Relaxed structures: BaCaZnS3

One point defect at a time was put into BaCaZnS3: S vacancy (5-fold site); Ca vacancy; Ca interstitial. The perfect cell has 36 atoms. Its lattice was held, and the atoms relaxed.

BaCaZnS3 (Cmcm), relaxed in r2SCAN+D3(BJ)-ATM:
{"group": "Cmcm", "cell": {"a": 4.062, "b": 13.577, "c": 10.519}, "sites": [["Ba", "4c", 0, 0.2547, 0.25], ["Ca", "4a", 0, 0, 0], ["S", "4c", 0, 0.0647, 0.75], ["S", "8f", 0, 0.3661, 0.5717], ["Zn", "4c", 0, 0.4643, 0.75]]}

A neutral S vacancy (5-fold site) in BaCaZnS3 (Cmcm), 36-atom cell, relaxed in r2SCAN:
35
Lattice="6.119 6.8294 0 -6.119 6.8294 0 0 0 10.603" pbc="T T T"
S -0.027 8.617 0.741
S 4.106 8.617 0.741
S -4.079 8.653 0.806
Ba 2.04 10.306 2.377
Ba -0.003 3.488 2.654
S -2.051 5.959 2.705
S 2.04 5.955 2.662
Zn -4.079 7.322 2.682
Zn 0.001 7.32 2.651
Zn 4.079 7.32 2.651
Ba -2.037 10.317 2.654
S 0.012 12.789 2.705
S 0.043 8.703 4.492
S 4.036 8.703 4.492
S -4.079 8.664 4.561
Ca -0.064 0.113 5.346
Ca 2.04 6.842 5.317
Ca -1.976 6.943 5.346
S -0.034 5.025 6.098
S 4.113 5.025 6.098
Zn -4.079 6.015 7.534
Ba 2.04 3.307 7.928
S -0.066 0.899 7.981
Zn -0.004 6.369 7.98
Zn 4.083 6.369 7.98
S -1.974 7.729 7.981
S 2.04 7.724 7.965
Ba -2.01 3.341 8.121
Ba -0.029 10.171 8.121
S -4.079 4.996 9.834
S 0.014 5.003 9.858
S 4.065 5.003 9.858
Ca -6.078 6.817 10.586
Ca -2.081 6.817 10.586
Ca 2.04 6.796 10.6

A neutral S vacancy (5-fold site) in BaCaZnS3 (Cmcm), 36-atom cell, relaxed in PBEsol:
35
Lattice="6.0435 6.7202 0 -6.0435 6.7202 0 0 0 10.464" pbc="T T T"
S -0.029 8.5 0.717
S 4.058 8.5 0.717
S -4.029 8.536 0.782
Ba 2.015 10.133 2.355
Ba -0.003 3.424 2.613
S 2.015 5.839 2.626
Zn -4.029 7.198 2.645
Zn 0 7.194 2.614
Zn 4.029 7.194 2.614
Ba -2.012 10.144 2.613
S -2.025 5.843 2.671
S 0.011 12.563 2.671
S 0.044 8.585 4.442
S 3.985 8.585 4.442
S -4.029 8.551 4.509
Ca 2.015 6.73 5.246
Ca -0.063 0.111 5.273
Ca -1.952 6.831 5.273
S -0.035 4.921 6.009
S 4.064 4.921 6.009
Zn -4.029 5.942 7.445
Ba 2.015 3.263 7.829
S -0.049 0.894 7.879
Zn -0.003 6.273 7.877
Zn 4.032 6.273 7.877
S -1.965 7.614 7.879
S 2.015 7.621 7.859
Ba -1.986 3.297 8.008
Ba -0.029 10.017 8.008
S -4.029 4.896 9.717
S 0.016 4.901 9.741
S 4.013 4.901 9.741
Ca -6.003 6.704 10.453
Ca -2.055 6.704 10.453
Ca 2.015 6.691 10.46

A neutral S vacancy (5-fold site) in BaCaZnS3 (Cmcm), 36-atom cell, relaxed in r2SCAN+D3(BJ)-ATM:
35
Lattice="6.0924 6.7886 0 -6.0924 6.7886 0 0 0 10.5187" pbc="T T T"
S -0.028 8.576 0.726
S 4.089 8.576 0.726
S -4.062 8.614 0.783
Ba 2.031 10.252 2.367
Ba -0.003 3.478 2.63
S 2.031 5.924 2.644
Zn 0 7.287 2.634
Zn 4.061 7.287 2.634
Ba -2.028 10.267 2.63
S -2.044 5.927 2.685
Zn -4.062 7.289 2.659
S 0.013 12.715 2.685
S -4.062 8.628 4.536
S 0.043 8.667 4.477
S 4.018 8.667 4.477
Ca -0.058 0.109 5.303
Ca 2.031 6.799 5.276
Ca -1.973 6.898 5.303
S -0.033 4.981 6.034
S 4.094 4.981 6.034
Zn -4.062 5.977 7.474
S -0.06 0.887 7.918
Ba 2.031 3.276 7.877
Zn -0.004 6.32 7.918
Zn 4.066 6.32 7.918
S -1.97 7.676 7.918
S 2.031 7.673 7.903
Ba -2.005 3.315 8.029
Ba -0.026 10.103 8.029
S -4.062 4.954 9.759
S 0.012 4.958 9.793
S 4.05 4.958 9.793
Ca -6.051 6.772 10.505
Ca -2.072 6.772 10.505
Ca 2.031 6.755 10.517

A neutral Ca vacancy in BaCaZnS3 (Cmcm), 36-atom cell, spin-polarized, relaxed in r2SCAN:
{"group": "C2/m", "cell": {"a": 13.659, "b": 12.238, "c": 10.603, "beta": 90.0}, "sites": [["Ba", "4i", 0.2464, 0.5, 0.7628], ["Ba", "8j", 0.2422, 0.1645, 0.7513], ["Ca", "2c", 0, 0, 0.5], ["Ca", "4g", 0, 0.3333, 0], ["Ca", "4h", 0, 0.3317, 0.5], ["S", "4i", 0.0599, 0, 0.7547], ["S", "4i", 0.1328, 0.5, 0.4265], ["S", "4i", 0.1331, 0.5, 0.0725], ["S", "8j", 0.0638, 0.3328, 0.7506], ["S", "8j", 0.1332, 0.1661, 0.4212], ["S", "8j", 0.1386, 0.1741, 0.0681], ["Zn", "4i", 0.0349, 0.5, 0.2503], ["Zn", "8j", 0.0367, 0.1619, 0.2399]]}

A neutral Ca vacancy in BaCaZnS3 (Cmcm), 36-atom cell, spin-polarized, relaxed in PBEsol (doubtful):
{"group": "C2/m", "cell": {"a": 13.44, "b": 12.087, "c": 10.464, "beta": 90.0}, "sites": [["Ba", "4i", 0.2474, 0.5, 0.7646], ["Ba", "8j", 0.2423, 0.1646, 0.7526], ["Ca", "2c", 0, 0, 0.5], ["Ca", "4g", 0, 0.3327, 0], ["Ca", "4h", 0, 0.3319, 0.5], ["S", "4i", 0.0608, 0, 0.756], ["S", "4i", 0.1345, 0.5, 0.4272], ["S", "4i", 0.1348, 0.5, 0.0705], ["S", "8j", 0.0651, 0.3328, 0.7505], ["S", "8j", 0.1349, 0.1661, 0.4225], ["S", "8j", 0.1411, 0.1753, 0.0678], ["Zn", "4i", 0.0346, 0.5, 0.2498], ["Zn", "8j", 0.0367, 0.1626, 0.2394]]}

A neutral Ca vacancy in BaCaZnS3 (Cmcm), 36-atom cell, spin-polarized, relaxed in r2SCAN+D3(BJ)-ATM:
{"group": "C2/m", "cell": {"a": 13.577, "b": 12.185, "c": 10.519, "beta": 90.0}, "sites": [["Ba", "4i", 0.2454, 0.5, 0.7616], ["Ba", "8j", 0.241, 0.1643, 0.7507], ["Ca", "2c", 0, 0, 0.5], ["Ca", "4g", 0, 0.3333, 0], ["Ca", "4h", 0, 0.3316, 0.5], ["S", "4i", 0.0585, 0, 0.7567], ["S", "4i", 0.134, 0.5, 0.4284], ["S", "4i", 0.1342, 0.5, 0.0715], ["S", "8j", 0.0633, 0.3328, 0.7505], ["S", "8j", 0.1344, 0.1662, 0.4229], ["S", "8j", 0.1401, 0.1739, 0.0663], ["Zn", "4i", 0.0359, 0.5, 0.2507], ["Zn", "8j", 0.038, 0.1623, 0.2398]]}

A neutral Ca interstitial in BaCaZnS3 (Cmcm), 36-atom cell, spin-polarized, relaxed in r2SCAN:
37
Lattice="6.119 6.8294 0 -6.119 6.8294 0 0 0 10.603" pbc="T T T"
Ca -0.01 0.057 0.024
Ca 2.049 6.887 0.024
S -4.084 8.65 0.695
S 0.004 8.65 0.695
S 4.079 8.689 0.774
Ba -2.04 10.447 2.139
S -2.04 5.884 2.527
Zn -4.045 7.169 2.525
Zn -0.034 7.169 2.525
Ba 0.013 3.465 2.603
Zn 4.079 7.283 2.65
Ba 2.027 10.294 2.603
S 2.037 5.975 2.656
S 0.002 12.805 2.656
S -4.032 8.541 4.38
S -0.048 8.541 4.38
S 4.079 8.664 4.508
Ca -2.04 6.315 5.224
Ca 0.005 0.022 5.311
Ca 2.035 6.851 5.311
Ca -2.04 9.512 5.725
S -4.183 4.893 6.165
S 0.104 4.893 6.165
S 4.079 5.177 6.261
S -2.04 7.687 7.778
Zn -4.122 6.388 7.938
Zn 0.043 6.388 7.938
S 0.027 0.901 7.969
S 2.013 7.731 7.969
Ba -2.04 3.32 8.083
Zn 4.079 6.545 8.115
Ba 1.953 3.357 8.452
Ba 0.086 10.186 8.452
S -4.044 5.103 9.893
S -0.035 5.103 9.893
S 4.079 5.083 9.956
Ca -2.04 6.864 10.519

A neutral Ca interstitial in BaCaZnS3 (Cmcm), 36-atom cell, spin-polarized, relaxed in PBEsol:
37
Lattice="6.0435 6.7202 0 -6.0435 6.7202 0 0 0 10.464" pbc="T T T"
Ca -0.009 0.055 0.026
Ca 2.023 6.776 0.026
S -4.035 8.529 0.664
S 0.006 8.529 0.664
S 4.029 8.571 0.746
Ba -2.015 10.262 2.122
Ba 0.015 3.4 2.55
S -2.015 5.765 2.48
Zn -3.996 7.044 2.475
Zn -0.033 7.044 2.475
Ba 2 10.121 2.55
S 2.017 5.857 2.625
Zn 4.029 7.165 2.612
S -0.002 12.577 2.625
S -3.99 8.415 4.313
S -0.039 8.415 4.313
S 4.029 8.555 4.451
Ca 0.005 0.027 5.245
Ca -2.015 6.196 5.152
Ca 2.01 6.747 5.245
Ca -2.015 9.367 5.645
S -4.141 4.782 6.085
S 0.112 4.782 6.085
S 4.029 5.105 6.204
S -2.015 7.568 7.673
Zn -4.07 6.283 7.84
Zn 0.041 6.283 7.84
S 0.037 0.916 7.868
S 1.978 7.636 7.868
Ba -2.015 3.276 7.996
Zn 4.029 6.468 8.04
Ba 1.939 3.321 8.333
Ba 0.075 10.041 8.333
S -3.994 4.999 9.788
S -0.035 4.999 9.788
S 4.029 4.987 9.85
Ca -2.015 6.761 10.374

A neutral Ca interstitial in BaCaZnS3 (Cmcm), 36-atom cell, spin-polarized, relaxed in r2SCAN+D3(BJ)-ATM:
37
Lattice="6.0924 6.7886 0 -6.0924 6.7886 0 0 0 10.5187" pbc="T T T"
Ca -0.011 0.055 0.023
Ca 2.041 6.843 0.023
S -4.066 8.607 0.68
S 0.004 8.607 0.68
S 4.062 8.649 0.753
Ba -2.031 10.379 2.151
S -2.031 5.853 2.507
Zn -4.031 7.132 2.504
Zn -0.031 7.132 2.504
Ba 0.015 3.456 2.579
S 2.033 5.941 2.636
Zn 4.062 7.253 2.63
Ba 2.016 10.244 2.579
S -0.002 12.73 2.636
S -4.018 8.503 4.354
S -0.043 8.503 4.354
S 4.062 8.634 4.485
Ca -2.031 6.275 5.185
Ca 0.006 0.03 5.267
Ca 2.024 6.818 5.267
Ca -2.031 9.451 5.701
S -4.17 4.848 6.1
S 0.108 4.848 6.1
S 4.062 5.153 6.189
S -2.031 7.622 7.725
S 0.031 0.896 7.904
Zn -4.106 6.336 7.876
Zn 0.044 6.336 7.876
S 2 7.684 7.904
Ba -2.031 3.292 8.018
Zn 4.062 6.501 8.05
Ba 1.949 3.333 8.369
Ba 0.082 10.122 8.369
S -4.029 5.057 9.83
S -0.033 5.057 9.83
S 4.062 5.042 9.883
Ca -2.031 6.823 10.436
